Relaxed structures: PbO2

In PbO2, every Pb atom was replaced by Zr or Sn. Each began in the structure of PbO2, and the atoms and the lattice relaxed within its symmetry.

PbO2 (I41/amd), relaxed in HSE06 (our DFT code):
{"group": "I4_1/amd", "origin": 2, "cell": {"a": 4.2, "c": 10.689}, "sites": [["O", "8e", 0, 0.25, 0.1736], ["Pb", "4b", 0, 0.25, 0.375]]}

PbO2 (I41/amd), relaxed in LDA (GPAW):
{"group": "I4_1/amd", "origin": 2, "cell": {"a": 4.168, "c": 10.707}, "sites": [["O", "8e", 0, 0.25, 0.0763], ["Pb", "4a", 0, 0.25, 0.875]]}

PbO2 (I41/amd), relaxed in r2SCAN+rVV10 (our DFT code):
{"group": "I4_1/amd", "origin": 2, "cell": {"a": 4.214, "c": 10.709}, "sites": [["O", "8e", 0, 0.25, 0.0776], ["Pb", "4a", 0, 0.25, 0.875]]}

PbO2 (I41/amd), relaxed in TM (VASP):
{"group": "I4_1/amd", "origin": 2, "cell": {"a": 4.267, "c": 10.773}, "sites": [["O", "8e", 0, 0.25, 0.1722], ["Pb", "4b", 0, 0.25, 0.375]]}

ZrO2 (I41/amd), relaxed in r2SCAN+rVV10 (our DFT code):
{"group": "I4_1/amd", "origin": 2, "cell": {"a": 4.009, "c": 10.66}, "sites": [["O", "8e", 0, 0.25, 0.0767], ["Zr", "4a", 0, 0.25, 0.875]]}

ZrO2 (I41/amd), relaxed in TM (VASP):
{"group": "I4_1/amd", "origin": 2, "cell": {"a": 4.023, "c": 10.702}, "sites": [["O", "8e", 0, 0.25, 0.0767], ["Zr", "4a", 0, 0.25, 0.875]]}

SnO2 (I41/amd), relaxed in LDA (GPAW):
{"group": "I4_1/amd", "origin": 2, "cell": {"a": 3.959, "c": 10.144}, "sites": [["O", "8e", 0, 0.25, 0.1719], ["Sn", "4b", 0, 0.25, 0.375]]}

SnO2 (I41/amd), relaxed in r2SCAN+rVV10 (our DFT code):
{"group": "I4_1/amd", "origin": 2, "cell": {"a": 3.992, "c": 10.166}, "sites": [["O", "8e", 0, 0.25, 0.0792], ["Sn", "4a", 0, 0.25, 0.875]]}

SnO2 (I41/amd), relaxed in TM (VASP):
{"group": "I4_1/amd", "origin": 2, "cell": {"a": 4.034, "c": 10.241}, "sites": [["O", "8e", 0, 0.25, 0.171], ["Sn", "4b", 0, 0.25, 0.375]]}

ZrO2 (I41/amd), held on the lattice of PbO2, relaxed in HSE06 (our DFT code):
{"group": "I4_1/amd", "origin": 2, "cell": {"a": 4.2, "c": 10.689}, "sites": [["O", "8e", 0, 0.25, 0.0758], ["Zr", "4a", 0, 0.25, 0.875]]}

ZrO2 (I41/amd), held on the lattice of PbO2, relaxed in PBEsol (VASP):
{"group": "I4_1/amd", "origin": 2, "cell": {"a": 4.239, "c": 10.798}, "sites": [["O", "8e", 0, 0.25, 0.0751], ["Zr", "4a", 0, 0.25, 0.875]]}

ZrO2 (I41/amd), held on the lattice of PbO2, relaxed in r2SCAN (our DFT code):
{"group": "I4_1/amd", "origin": 2, "cell": {"a": 4.227, "c": 10.749}, "sites": [["O", "8e", 0, 0.25, 0.076], ["Zr", "4a", 0, 0.25, 0.875]]}

ZrO2 (I41/amd), held on the lattice of PbO2, relaxed in LDA (GPAW):
{"group": "I4_1/amd", "origin": 2, "cell": {"a": 4.168, "c": 10.706}, "sites": [["O", "8e", 0, 0.25, 0.0752], ["Zr", "4a", 0, 0.25, 0.875]]}

ZrO2 (I41/amd), held on the lattice of PbO2, relaxed in r2SCAN+rVV10 (our DFT code):
{"group": "I4_1/amd", "origin": 2, "cell": {"a": 4.215, "c": 10.705}, "sites": [["O", "8e", 0, 0.25, 0.0765], ["Zr", "4a", 0, 0.25, 0.875]]}

ZrO2 (I41/amd), held on the lattice of PbO2, relaxed in TM (VASP):
{"group": "I4_1/amd", "origin": 2, "cell": {"a": 4.267, "c": 10.774}, "sites": [["O", "8e", 0, 0.25, 0.0763], ["Zr", "4a", 0, 0.25, 0.875]]}
